Trigonal Sn2GePb5 from first principles

Sn2GePb5 was derived from Sn2GeSi5 (R3m; itself made from Si by substitution) by replacing Si by Pb.

How was it computed?
Our DFT code relaxed the cell in r2SCAN, with our DFT code's soft PAW datasets, plane waves to 500 eV, Gaussian smearing of 0.1 eV. A copy was also relaxed with PBEsol (our DFT code) and the machine-learned potential PET-OMat-S.

Computing times, on virtual CPUs of a shared AMD EPYC server
Method | k-points | One run
r2SCAN (our DFT code) | 9×9×9 | 2.2 min on 2 CPUs
PBEsol (our DFT code) | 9×9×9 | 2.3 min on 1 CPU
TM (VASP) | 9×9×9 | not given
r2SCAN+SOC (our DFT code) | 9×9×9 | 2.5 min on 4 CPUs
HISS (our DFT code) | 9×9×9 | 1.9 min on 16 CPUs
HSE06 (VASP) | 5×5×5 | not given
PET-OMat-S | n/a | under 1 s on 1 CPU
One run is the wall time to compute the 8-atom cell from scratch, at fixed geometry with those k-points, plus any analysis of its bands, orbitals and charges, which differs between methods.

A machine-learned potential finds that this structure, once disturbed, distorts and gains at least 158 meV per atom. The density of states is a broadened average over interpolated bands, and can be 20% or more from the value at the Fermi level itself.

Where are the atoms?
The crystal is trigonal (R3m). Its primitive cell in JSON:
{"lattice_angstrom": [[-2.3585, 4.085, 0.0], [2.3585, 4.085, 0.0], [-2.3585, -1.3617, -15.6652]], "species": ["Pb", "Pb", "Pb", "Pb", "Pb", "Ge", "Sn", "Sn"], "fractional": [[0.6244, 0.7513, 0.1269], [0.1825, 0.635, 0.4525], [0.874, 0.2521, 0.3781], [0.6882, 0.6236, 0.9355], [0.3793, 0.2413, 0.862], [0.1239, 0.7522, 0.6282], [0.9359, 0.1282, 0.1923], [0.4418, 0.1163, 0.6745]]}

What does the calculation predict?
Method | Formation energy (eV/atom) | Volume per atom (Å³) | Bulk modulus (GPa) | Density of states at E_F (states/eV per atom)
r2SCAN | 0.177 | 37.73 | n/a | 0.23
PBEsol | 0.259 | 37.17 | 35 | 0.25
PET-OMat-S | 0.239 | 39.17 | n/a | n/a

It has no band gap in r2SCAN. It has none in HISS either.

What is known of its stability?
At 0 K, r2SCAN finds no imaginary vibration at the zone centre, though PET-OMat-S finds a vibration that is very soft or unstable. In r2SCAN it is unstable against its elements.